Relaxed structures: C

Shear strain was applied to pure C between [1-100] and [11-20]. The strain is the decrease of the right angle between them, in hundredths of a radian. Only the atoms relaxed in the strained cells.

C (P63/mmc), +1.5% shear strain between [1-100] and [11-20], relaxed in rev-vdW-DF2 (Quantum ESPRESSO):
{"group": "P2_1/m", "cell": {"a": 2.449, "b": 6.574, "c": 2.465, "beta": 119.35}, "sites": [["C", "2e", 0.0076, 0.25, 0.0119], ["C", "2e", 0.326, 0.75, 0.6536]]}

C (P63/mmc), +1.5% shear strain between [1-100] and [11-20], relaxed in LDA (SIESTA):
{"group": "P2_1/m", "cell": {"a": 2.449, "b": 6.207, "c": 2.465, "beta": 119.35}, "sites": [["C", "2e", 0.003, 0.25, 0.0056], ["C", "2e", 0.3304, 0.75, 0.6597]]}

C (P63/mmc), +3% shear strain between [1-100] and [11-20], relaxed in rev-vdW-DF2 (Quantum ESPRESSO):
{"group": "P2_1/m", "cell": {"a": 2.433, "b": 6.574, "c": 2.466, "beta": 118.71}, "sites": [["C", "2e", 0.0085, 0.25, 0.0184], ["C", "2e", 0.3252, 0.75, 0.6464]]}

C (P63/mmc), +3% shear strain between [1-100] and [11-20], relaxed in LDA (VASP):
{"group": "P2_1/m", "cell": {"a": 2.418, "b": 6.616, "c": 2.45, "beta": 118.71}, "sites": [["C", "2e", 0.0114, 0.25, 0.0232], ["C", "2e", 0.3223, 0.75, 0.6412]]}

C (P63/mmc), +3% shear strain between [1-100] and [11-20], relaxed in r2SCAN+rVV10 (VASP):
{"group": "P2_1/m", "cell": {"a": 2.426, "b": 6.642, "c": 2.458, "beta": 118.71}, "sites": [["C", "2e", 0.0125, 0.25, 0.0247], ["C", "2e", 0.3212, 0.75, 0.6402]]}

C (P63/mmc), +4.5% shear strain between [1-100] and [11-20], relaxed in rev-vdW-DF2 (Quantum ESPRESSO):
{"group": "P2_1/m", "cell": {"a": 2.417, "b": 6.574, "c": 2.466, "beta": 118.05}, "sites": [["C", "2e", 0.0091, 0.25, 0.0192], ["C", "2e", 0.325, 0.75, 0.6445]]}

C (P63/mmc), +4.5% shear strain between [1-100] and [11-20], relaxed in LDA (VASP):
{"group": "P2_1/m", "cell": {"a": 2.402, "b": 6.616, "c": 2.45, "beta": 118.05}, "sites": [["C", "2e", 0.0109, 0.25, 0.0215], ["C", "2e", 0.3231, 0.75, 0.6416]]}

C (P63/mmc), +4.5% shear strain between [1-100] and [11-20], relaxed in r2SCAN+rVV10 (VASP):
{"group": "P2_1/m", "cell": {"a": 2.41, "b": 6.642, "c": 2.458, "beta": 118.05}, "sites": [["C", "2e", 0.011, 0.25, 0.022], ["C", "2e", 0.3229, 0.75, 0.6418]]}
